Computed properties of Nb3Co2RuSi3 (P3m1)

This crystal was modelled from Hf3Co2NiSi3 (P3m1; itself made from CoSi2 by substitution) by replacing Hf by Nb, then replacing Ni by Ru.

The geometry is from r2SCAN (VASP, 450 eV cutoff) under symmetry constraints. Values from PBEsol (VASP) and the machine-learned potential SevenNet-l3i5 follow a separate relaxation.

Computing times, on virtual CPUs of a shared Intel Xeon server
Method | k-points | One run
r2SCAN (VASP) | 10×10×3 | 4.3 min on 4 CPUs
PBEsol (VASP) | 10×10×3 | 2.2 min on 1 CPU
MS1 (VASP) | 10×10×3 | 14 min on 1 CPU
LAK (VASP) | 10×10×3 | 10 min on 1 CPU
SevenNet-l3i5 | n/a | under 1 s on 1 CPU
One run is the wall time to compute the 9-atom cell from scratch, at fixed geometry with those k-points, plus any analysis of its bands, orbitals and charges, which differs between methods.

The properties listed below are for a state with no moment on Co. The density of states is a broadened average over interpolated bands, and can be 20% or more from the value at the Fermi level itself.

Method | Formation energy (eV/atom) | Volume per atom (Å³) | Bulk modulus (GPa) | Density of states at E_F (states/eV per atom)
r2SCAN | −0.284 | 15.69 | n/a | 0.66
PBEsol | −0.325 | 15.44 | n/a | 0.72
SevenNet-l3i5 | −0.312 | 15.77 | 178 | n/a

It has no band gap in r2SCAN.

At 0 K, SevenNet-l3i5 finds it unstable, with imaginary vibration in a supercell of 36 atoms (down to 59i cm⁻¹).

data_Nb3Co2RuSi3
_symmetry_space_group_name_H-M 'P3m1'
_symmetry_Int_Tables_number 156
_cell_length_a 3.934
_cell_length_b 3.934
_cell_length_c 10.538
_cell_angle_alpha 90
_cell_angle_beta 90
_cell_angle_gamma 120
loop_
_atom_site_label
_atom_site_fract_x
_atom_site_fract_y
_atom_site_fract_z
Si1 0.6667 0.3333 0.1019
Si2 0.3333 0.6667 0.4115
Si3 0.3333 0.6667 0.914
Co1 0.6667 0.3333 0.3349
Co2 0.3333 0.6667 0.6563
Ru1 0 0 0.0044
Nb1 0 0 0.7572
Nb2 0 0 0.2573
Nb3 0.6667 0.3333 0.5625